Relaxed structures: YAl2

In YAl2, every Y atom was replaced by La, Dy or Lu. Each began in the structure of YAl2, and the atoms and the lattice relaxed within its symmetry.

LaAl2 (Fd-3m), relaxed in PBE (VASP):
{"group": "Fd-3m", "origin": 2, "cell": {"a": 8.145}, "sites": [["Al", "16c", 0, 0, 0], ["La", "8b", 0.125, 0.125, 0.625]]}

DyAl2 (Fd-3m), spin-polarized, not the ground state, relaxed in PBE (VASP):
{"group": "Fd-3m", "origin": 2, "cell": {"a": 7.895}, "sites": [["Al", "16c", 0, 0, 0], ["Dy", "8b", 0.125, 0.125, 0.625]]}

LuAl2 (Fd-3m), held on the lattice of YAl2, relaxed in PBE (VASP):
{"group": "Fd-3m", "origin": 2, "cell": {"a": 7.874}, "sites": [["Al", "16c", 0, 0, 0], ["Lu", "8b", 0.125, 0.125, 0.625]]}
